Relaxed structures: Mn2CoPd2Ni3

One point defect at a time was put into Mn2CoPd2Ni3: Mn vacancy (next to 2 Co, 4 Ni and 6 Pd); Ni vacancy (next to 4 Mn, 2 Ni and 6 Pd). The perfect cell has 32 atoms. Its lattice was held, and the atoms relaxed.

Mn2CoPd2Ni3 (Pmm2), spin-polarized, relaxed in r2SCAN:
{"group": "Pmm2", "cell": {"a": 3.63, "b": 3.72, "c": 7.465}, "sites": [["Co", "1b", 0, 0.5, 0.7386], ["Mn", "1a", 0, 0, 0.5034], ["Mn", "1a", 0, 0, 0.9965], ["Ni", "1c", 0.5, 0, 0.2602], ["Ni", "1c", 0.5, 0, 0.7403], ["Ni", "1d", 0.5, 0.5, 0.5096], ["Pd", "1b", 0, 0.5, 0.2608], ["Pd", "1d", 0.5, 0.5, 0.9906]]}

Mn2CoPd2Ni3 (Pmm2), spin-polarized, relaxed in PBEsol:
{"group": "Pmm2", "cell": {"a": 3.618, "b": 3.667, "c": 7.207}, "sites": [["Co", "1c", 0.5, 0, 0.2626], ["Mn", "1a", 0, 0, 0.0129], ["Mn", "1a", 0, 0, 0.4887], ["Ni", "1b", 0, 0.5, 0.2605], ["Ni", "1b", 0, 0.5, 0.7377], ["Ni", "1d", 0.5, 0.5, 0.4902], ["Pd", "1c", 0.5, 0, 0.739], ["Pd", "1d", 0.5, 0.5, 0.0084]]}

A neutral Mn vacancy (next to 2 Co, 4 Ni and 6 Pd) in Mn2CoPd2Ni3 (Pmm2), 32-atom cell, spin-polarized, relaxed in r2SCAN:
{"group": "Fmm2", "cell": {"a": 7.26, "b": 14.878, "c": 14.931}, "sites": [["Co", "8c", 0, 0.1213, 0.8698], ["Co", "8c", 0, 0.1245, 0.3705], ["Mn", "4a", 0, 0, 0.2532], ["Mn", "4a", 0, 0, 0.4983], ["Mn", "4a", 0, 0, 0.7509], ["Mn", "8c", 0, 0.2463, 0.4976], ["Mn", "8c", 0, 0.2499, 0.252], ["Ni", "8b", 0.25, 0.25, 0.1292], ["Ni", "8b", 0.25, 0.25, 0.3718], ["Ni", "8d", 0.248, 0, 0.131], ["Ni", "8d", 0.2488, 0, 0.8694], ["Ni", "16e", 0.2496, 0.1255, 0.7551], ["Pd", "8c", 0, 0.1245, 0.6291], ["Pd", "8c", 0, 0.1246, 0.1312], ["Pd", "16e", 0.2391, 0.1195, 0.995]]}

A neutral Mn vacancy (next to 2 Co, 4 Ni and 6 Pd) in Mn2CoPd2Ni3 (Pmm2), 32-atom cell, spin-polarized, relaxed in PBEsol:
{"group": "Fmm2", "cell": {"a": 7.333, "b": 14.471, "c": 14.414}, "sites": [["Co", "8c", 0, 0.124, 0.8679], ["Co", "8c", 0, 0.1243, 0.3704], ["Mn", "4a", 0, 0, 0.257], ["Mn", "4a", 0, 0, 0.4932], ["Mn", "4a", 0, 0, 0.7536], ["Mn", "8c", 0, 0.2463, 0.4942], ["Mn", "8c", 0, 0.2491, 0.2553], ["Ni", "8b", 0.25, 0.25, 0.1296], ["Ni", "8b", 0.25, 0.25, 0.3718], ["Ni", "8d", 0.248, 0, 0.8679], ["Ni", "8d", 0.2496, 0, 0.6335], ["Ni", "16e", 0.2489, 0.1261, 0.755], ["Pd", "8c", 0, 0.1238, 0.1314], ["Pd", "8c", 0, 0.1249, 0.6288], ["Pd", "16e", 0.2391, 0.1194, 0.9953]]}

A neutral Ni vacancy (next to 4 Mn, 2 Ni and 6 Pd) in Mn2CoPd2Ni3 (Pmm2), 32-atom cell, spin-polarized, relaxed in r2SCAN:
{"group": "Fmm2", "cell": {"a": 7.26, "b": 14.878, "c": 14.931}, "sites": [["Co", "16e", 0.2499, 0.1255, 0.6191], ["Mn", "8b", 0.25, 0.25, 0.0009], ["Mn", "8b", 0.25, 0.25, 0.249], ["Mn", "8d", 0.2461, 0, 0.0018], ["Mn", "8d", 0.2488, 0, 0.747], ["Ni", "4a", 0, 0, 0.12], ["Ni", "4a", 0, 0, 0.3806], ["Ni", "4a", 0, 0, 0.619], ["Ni", "8c", 0, 0.1241, 0.5034], ["Ni", "8c", 0, 0.1291, 0.0077], ["Ni", "8c", 0, 0.2465, 0.3802], ["Ni", "8c", 0, 0.2495, 0.6204], ["Pd", "8c", 0, 0.1245, 0.2466], ["Pd", "8c", 0, 0.126, 0.7433], ["Pd", "16e", 0.2395, 0.1226, 0.8806]]}

A neutral Ni vacancy (next to 4 Mn, 2 Ni and 6 Pd) in Mn2CoPd2Ni3 (Pmm2), 32-atom cell, spin-polarized, relaxed in PBEsol:
{"group": "Fmm2", "cell": {"a": 7.333, "b": 14.471, "c": 14.414}, "sites": [["Co", "16e", 0.2499, 0.1253, 0.1185], ["Mn", "8b", 0.25, 0.25, 0.0047], ["Mn", "8b", 0.25, 0.25, 0.2444], ["Mn", "8d", 0.2475, 0, 0.506], ["Mn", "8d", 0.2498, 0, 0.2422], ["Ni", "4a", 0, 0, 0.1193], ["Ni", "4a", 0, 0, 0.6193], ["Ni", "4a", 0, 0, 0.8814], ["Ni", "8c", 0, 0.1249, 0.004], ["Ni", "8c", 0, 0.1277, 0.5067], ["Ni", "8c", 0, 0.2487, 0.881], ["Ni", "8c", 0, 0.2495, 0.1202], ["Pd", "8c", 0, 0.1247, 0.7468], ["Pd", "8c", 0, 0.125, 0.2451], ["Pd", "16e", 0.2429, 0.122, 0.3807]]}
